Relaxed structures: FeCo2Ni5

In FeCo2Ni5, every Ni atom was replaced by Ru, Pd or Pt. Each began in the structure of FeCo2Ni5, and the atoms and the lattice relaxed within its symmetry.

FeCo2Ni5 (Cmmm), spin-polarized, relaxed in PBEsol:
{"group": "Cmmm", "cell": {"a": 6.921, "b": 7.035, "c": 3.446}, "sites": [["Co", "4h", 0.2491, 0.5, 0.5], ["Fe", "2a", 0, 0, 0], ["Ni", "2b", 0, 0.5, 0], ["Ni", "4e", 0.25, 0.25, 0], ["Ni", "4j", 0, 0.2506, 0.5]]}

FeCo2Ru5 (Cmmm), spin-polarized, not the ground state, relaxed in r2SCAN (doubtful):
{"group": "Cmmm", "cell": {"a": 7.376, "b": 7.41, "c": 3.695}, "sites": [["Co", "4j", 0, 0.2541, 0.5], ["Fe", "2a", 0, 0, 0], ["Ru", "2b", 0, 0.5, 0], ["Ru", "4e", 0.25, 0.25, 0], ["Ru", "4h", 0.2488, 0, 0.5]]}

FeCo2Pd5 (Cmmm), spin-polarized, relaxed in r2SCAN:
{"group": "Cmmm", "cell": {"a": 7.576, "b": 7.594, "c": 3.863}, "sites": [["Co", "4h", 0.2484, 0.5, 0.5], ["Fe", "2a", 0, 0, 0], ["Pd", "2b", 0, 0.5, 0], ["Pd", "4e", 0.25, 0.25, 0], ["Pd", "4j", 0, 0.2353, 0.5]]}

FeCo2Ru5 (Cmmm), held on the lattice of FeCo2Ni5, relaxed in PBEsol:
{"group": "Cmmm", "cell": {"a": 6.92, "b": 7.035, "c": 3.446}, "sites": [["Co", "4h", 0.2464, 0, 0.5], ["Fe", "2a", 0, 0, 0], ["Ru", "2b", 0, 0.5, 0], ["Ru", "4e", 0.25, 0.25, 0], ["Ru", "4j", 0, 0.2413, 0.5]]}

FeCo2Ru5 (Cmmm), held on the lattice of FeCo2Ni5, relaxed in r2SCAN:
{"group": "Cmmm", "cell": {"a": 6.952, "b": 7.153, "c": 3.461}, "sites": [["Co", "4h", 0.2454, 0, 0.5], ["Fe", "2a", 0, 0, 0], ["Ru", "2b", 0, 0.5, 0], ["Ru", "4e", 0.25, 0.25, 0], ["Ru", "4j", 0, 0.2414, 0.5]]}
